Relaxed structures: Na3NiF6

In Na3NiF6, one F atom in 24 (site 2 of 3) was replaced by O or Cl. All runs used one cell of 40 atoms, in which the atoms and the lattice relaxed.

Na3NiF6 (P21/c), spin-polarized, relaxed in HSE06:
{"group": "P2_1/c", "cell": {"a": 5.423, "b": 5.755, "c": 9.403, "beta": 123.85}, "sites": [["F", "4e", 0.1872, 0.1724, 0.4578], ["F", "4e", 0.2396, 0.7201, 0.4195], ["F", "4e", 0.4006, 0.0566, 0.2845], ["Na", "2a", 0, 0, 0], ["Na", "4e", 0.2178, 0.0611, 0.7427], ["Ni", "2d", 0.5, 0, 0.5]]}

Na3NiF6 (P21/c), spin-polarized, relaxed in PBEsol:
{"group": "P2_1/c", "cell": {"a": 5.412, "b": 5.759, "c": 9.366, "beta": 124.03}, "sites": [["F", "4e", 0.1844, 0.1728, 0.4577], ["F", "4e", 0.2402, 0.7192, 0.42], ["F", "4e", 0.3982, 0.0567, 0.2819], ["Na", "2a", 0, 0, 0], ["Na", "4e", 0.2187, 0.0626, 0.743], ["Ni", "2d", 0.5, 0, 0.5]]}

Na3NiF6 (P21/c), spin-polarized, relaxed in r2SCAN:
{"group": "P2_1/c", "cell": {"a": 5.369, "b": 5.735, "c": 9.273, "beta": 123.93}, "sites": [["F", "4e", 0.1807, 0.172, 0.4566], ["F", "4e", 0.2427, 0.7171, 0.4209], ["F", "4e", 0.3978, 0.0554, 0.2802], ["Na", "2a", 0, 0, 0], ["Na", "4e", 0.2184, 0.0659, 0.7436], ["Ni", "2d", 0.5, 0, 0.5]]}

Na3NiF6 (P21/c), spin-polarized, relaxed in PBE0:
{"group": "P2_1/c", "cell": {"a": 5.42, "b": 5.753, "c": 9.402, "beta": 123.85}, "sites": [["F", "4e", 0.187, 0.1723, 0.4577], ["F", "4e", 0.2398, 0.72, 0.4196], ["F", "4e", 0.4006, 0.0564, 0.2845], ["Na", "2a", 0, 0, 0], ["Na", "4e", 0.2178, 0.0612, 0.7428], ["Ni", "2d", 0.5, 0, 0.5]]}

O substituting for F (site 2 of 3) in Na3NiF6 (P21/c), 1 in 24, spin-polarized, relaxed in HSE06 (doubtful: the cells may differ in a second way, such as a distortion that only some of them made, so their differences needn't come from the stated change):
40
Lattice="5.3694 5.6115 -0.1594 -5.4823 5.7187 0.0761 -5.4317 -0.004 8.0573" pbc="T T T"
Na -0.071 5.682 -0.022
Ni -2.74 2.853 0.051
F -1.279 1.847 0.43
F -1.282 7.519 0.406
F 3.552 4.324 0.454
F -1.851 4.342 0.587
F -3.469 8.182 1.787
F -3.372 2.52 1.904
Na 2.753 5.984 1.879
Na -0.104 3.143 1.992
Na -0.139 8.789 1.958
Na -2.65 6.041 2.058
F -4.859 5.42 2.196
F 0.572 5.368 2.199
F -0.916 1.541 3.449
F -1.013 7.241 3.42
F -1.491 4.671 3.539
F -6.947 4.753 3.651
Na -2.812 8.492 3.943
Na -2.74 2.823 4.008
Ni -0.058 5.634 3.961
Ni -5.478 5.691 4.022
F -4.013 6.622 4.408
F -3.986 0.98 4.544
F -4.563 4.118 4.516
F -4.584 9.745 4.565
F -0.703 5.899 5.71
F -6.088 5.964 5.85
Na -5.438 2.577 5.999
Na -8.241 5.269 6.028
Na -2.919 5.283 5.988
Na -5.443 8.173 6.005
F -2.105 3.133 6.137
F -2.176 8.764 6.087
F -3.689 6.97 7.422
F -4.252 3.875 7.539
O -9.071 7.109 7.501
F -4.258 9.468 7.561
Na -0.106 5.568 7.874
Ni -2.752 2.814 7.957

O substituting for F (site 2 of 3) in Na3NiF6 (P21/c), 1 in 24, spin-polarized, relaxed in PBEsol (doubtful: the cells may differ in a second way, such as a distortion that only some of them made, so their differences needn't come from the stated change):
40
Lattice="5.3484 5.5976 -0.1614 -5.4703 5.7139 0.0875 -5.4257 0.0069 8.0304" pbc="T T T"
Ni 2.608 8.446 -0.105
Na -0.074 5.653 -0.029
F -1.29 1.825 0.437
F 3.568 4.289 0.436
F -1.294 7.456 0.4
F -1.836 4.334 0.62
F -3.422 8.24 1.823
F -3.395 2.506 1.883
Na 2.741 5.953 1.864
Na -0.182 8.79 1.937
Na -0.103 3.14 1.978
Na -2.648 6.063 2.001
F -4.847 5.428 2.224
F 0.551 5.357 2.166
F -0.943 1.56 3.422
F -1.019 7.233 3.405
F -1.526 4.673 3.53
F -6.929 4.735 3.631
Ni -0.072 5.627 3.934
Na -2.744 2.822 3.991
Ni -5.47 5.69 4.022
Na -2.798 8.494 3.971
F -4.01 6.644 4.413
F -3.966 0.985 4.509
F -4.532 4.105 4.533
F -4.589 9.738 4.552
F -0.704 5.894 5.697
F -6.087 5.958 5.819
Na -5.385 2.543 6.01
Na -2.913 5.272 5.959
Na -5.434 8.164 5.984
F -2.097 3.136 6.124
Na -8.264 5.33 6.083
F -2.166 8.784 6.094
F -3.719 6.962 7.365
F -4.262 3.875 7.531
O -9.091 7.107 7.51
F -4.271 9.474 7.544
Ni -2.777 2.773 7.92
Na -0.093 5.595 7.855

O substituting for F (site 2 of 3) in Na3NiF6 (P21/c), 1 in 24, spin-polarized, relaxed in r2SCAN (doubtful: the cells may differ in a second way, such as a distortion that only some of them made, so their differences needn't come from the stated change):
40
Lattice="5.2969 5.5678 -0.1606 -5.4349 5.6997 0.0755 -5.3739 0.0068 7.9736" pbc="T T T"
Ni 2.577 8.409 -0.11
Na -0.076 5.638 -0.023
F -1.258 1.823 0.439
F -1.279 7.442 0.412
F 3.516 4.275 0.455
F -1.829 4.333 0.587
Na 2.725 5.96 1.85
F -3.445 8.175 1.785
F -3.359 2.518 1.893
Na -0.174 8.77 1.929
Na -0.128 3.151 1.976
Na -2.615 6.038 2.001
F 0.561 5.342 2.139
F -4.809 5.423 2.17
F -0.927 1.563 3.417
F -1.011 7.216 3.387
F -1.598 10.3 3.435
F -1.518 4.651 3.49
Ni -0.072 5.604 3.912
Na -2.795 8.459 3.903
Na -2.717 2.812 3.973
Ni -5.43 5.674 3.982
F -3.968 6.614 4.376
F -3.919 0.987 4.511
F -4.502 4.082 4.473
F -4.564 9.694 4.503
F -0.724 5.865 5.674
F -6.042 5.928 5.794
Na -5.368 2.539 5.932
Na -2.912 5.241 5.919
Na -5.379 8.113 5.929
Na -8.19 5.256 5.999
F -2.169 8.719 6.011
F -2.062 3.12 6.078
F -3.684 6.923 7.329
O -9.01 7.082 7.426
F -4.235 3.861 7.45
F -4.259 9.436 7.474
Na -0.117 5.544 7.789
Ni -2.744 2.772 7.865

Cl substituting for F (site 2 of 3) in Na3NiF6 (P21/c), 1 in 24, spin-polarized, relaxed in HSE06 (doubtful: the cells may differ in a second way, such as a distortion that only some of them made, so their differences needn't come from the stated change):
40
Lattice="5.6786 5.9173 -0.0129 -5.3477 5.6049 0.0403 -5.3874 -0.1347 7.9542" pbc="T T T"
Na 0.114 5.802 0.034
Ni 3.001 8.71 0.019
Ni 2.918 3.097 0.051
F -1.21 1.817 0.354
F -0.896 7.825 0.487
F -1.61 4.38 0.616
F 3.691 4.658 0.629
F -3.233 2.5 1.759
Na -0.039 3.227 1.936
F -3.158 8.306 1.893
Na -2.54 5.964 2.146
Na 0.222 8.954 2.131
Na 2.939 6.18 2.165
F -4.754 5.264 2.281
F 0.759 5.457 2.281
F -0.845 1.446 3.372
F -0.68 7.257 3.417
F -1.379 4.668 3.603
F -1.215 10.357 3.625
Ni -5.285 5.591 3.979
Ni 0.211 5.776 3.972
Na -2.499 8.508 3.961
Na -2.527 2.824 4.085
F -3.835 0.983 4.257
F -3.696 6.694 4.36
F -4.407 4.098 4.528
F -4.219 9.914 4.6
Na -7.987 5.063 5.528
F -5.844 5.899 5.676
F -0.337 6.127 5.661
Na -5.297 2.482 5.95
Na -2.583 5.425 5.869
Na -4.981 8.143 6.055
F -1.758 3.322 6.18
F -1.833 8.86 6.229
Cl -8.72 6.688 7.436
F -3.417 6.951 7.396
F -3.995 3.829 7.548
F -3.866 9.526 7.642
Na 0.072 5.627 7.916

Cl substituting for F (site 2 of 3) in Na3NiF6 (P21/c), 1 in 24, spin-polarized, relaxed in PBEsol (doubtful: the cells may differ in a second way, such as a distortion that only some of them made, so their differences needn't come from the stated change):
40
Lattice="5.5997 5.8597 -0.0523 -5.3793 5.6513 0.0414 -5.393 -0.1091 7.9299" pbc="T T T"
Ni 2.863 3.071 -0.009
Na 0.028 5.801 0.02
Ni -2.684 2.813 0.062
F -1.243 1.803 0.405
F -0.919 7.892 0.401
F 3.578 4.676 0.511
F -1.663 4.35 0.643
F -3.202 8.341 1.834
F -3.286 2.52 1.86
Na -0.036 3.193 1.949
Na 2.874 6.168 2.087
Na 0.128 8.959 2.138
F -4.809 5.349 2.225
F 0.689 5.433 2.241
Na -2.586 6.036 2.188
F -0.861 1.49 3.392
F -0.799 7.312 3.36
F -1.356 10.39 3.528
F -1.379 4.684 3.589
Ni 0.147 5.736 3.935
Na -2.565 8.519 3.932
Na -2.586 2.831 4.027
Ni -5.336 5.634 3.952
F 1.696 6.806 4.228
F -3.713 6.683 4.327
F -4.455 4.094 4.451
F -4.276 9.812 4.573
Na -8.027 5.048 5.52
F -0.404 6.066 5.625
F -5.876 5.917 5.68
Na -5.325 2.481 5.864
Na -2.668 5.435 5.88
Na -5.073 8.179 5.992
F -1.856 3.316 6.1
F -1.874 8.83 6.131
Cl -8.732 6.724 7.406
F -3.491 6.999 7.391
F -4.107 3.808 7.479
F -3.915 9.562 7.579
Na 0.017 5.594 7.861

Cl substituting for F (site 2 of 3) in Na3NiF6 (P21/c), 1 in 24, spin-polarized, relaxed in r2SCAN (doubtful: the cells may differ in a second way, such as a distortion that only some of them made, so their differences needn't come from the stated change):
40
Lattice="5.6189 5.8843 -0.0206 -5.2975 5.5794 0.037 -5.3371 -0.1384 7.8551" pbc="T T T"
Ni -2.649 2.778 0.039
Ni 2.888 3.076 0.038
Na 0.101 5.77 0.027
F -1.182 1.807 0.375
F -0.856 7.788 0.475
F -1.605 4.358 0.596
F 3.646 4.652 0.603
F -3.217 2.504 1.801
Na -0.049 3.221 1.936
F -3.137 8.277 1.877
Na -2.512 5.974 2.129
Na 2.906 6.176 2.114
Na 0.21 8.936 2.111
F -4.704 5.262 2.211
F 0.747 5.426 2.222
F -0.844 1.463 3.329
F -0.692 7.233 3.362
F -1.389 4.635 3.545
F -1.221 10.306 3.541
Ni -5.238 5.569 3.92
Ni 0.198 5.737 3.918
Na -2.47 8.471 3.921
Na -2.519 2.803 4.016
F -3.796 0.974 4.223
F -3.65 6.668 4.314
F -4.359 4.06 4.455
F -4.186 9.831 4.536
Na -7.913 5.01 5.459
F -5.795 5.863 5.63
F -0.357 6.082 5.609
Na -5.236 2.441 5.849
Na -2.577 5.362 5.8
Na -4.925 8.076 5.958
F -1.732 3.288 6.073
F -1.804 8.79 6.093
Cl -8.632 6.627 7.349
F -3.376 6.902 7.333
F -3.985 3.807 7.42
F -3.841 9.473 7.523
Na 0.069 5.59 7.808

Cl substituting for F (site 2 of 3) in Na3NiF6 (P21/c), 1 in 24, spin-polarized, relaxed in PBE0 (doubtful: the cells may differ in a second way, such as a distortion that only some of them made, so their differences needn't come from the stated change):
40
Lattice="5.6767 5.9151 -0.0125 -5.3459 5.6029 0.0406 -5.3855 -0.1342 7.9532" pbc="T T T"
Na 0.115 5.799 0.034
Ni 2.999 8.707 0.017
Ni 2.918 3.095 0.053
F -1.209 1.819 0.352
F -0.896 7.82 0.49
F -1.61 4.38 0.614
F 3.693 4.654 0.634
F -3.233 2.5 1.754
Na -0.04 3.227 1.936
F -3.157 8.301 1.894
Na -2.536 5.96 2.142
Na 0.219 8.953 2.131
Na 2.938 6.178 2.166
F -4.751 5.264 2.284
F 0.758 5.457 2.278
F -0.848 1.444 3.371
F -0.677 7.251 3.418
F -1.38 4.666 3.603
F -1.213 10.35 3.626
Ni -5.284 5.59 3.98
Ni 0.211 5.774 3.972
Na -2.498 8.504 3.96
Na -2.526 2.823 4.087
F -3.831 0.983 4.257
F -3.698 6.695 4.364
F -4.404 4.097 4.53
F -4.22 9.912 4.595
Na -7.985 5.062 5.529
F -5.844 5.897 5.676
F -0.337 6.126 5.662
Na -2.583 5.422 5.866
Na -5.295 2.481 5.951
Na -4.977 8.138 6.056
F -1.754 3.322 6.183
F -1.834 8.856 6.228
Cl -8.717 6.687 7.434
F -3.416 6.949 7.394
F -3.99 3.83 7.549
F -3.864 9.525 7.637
Na 0.072 5.626 7.914
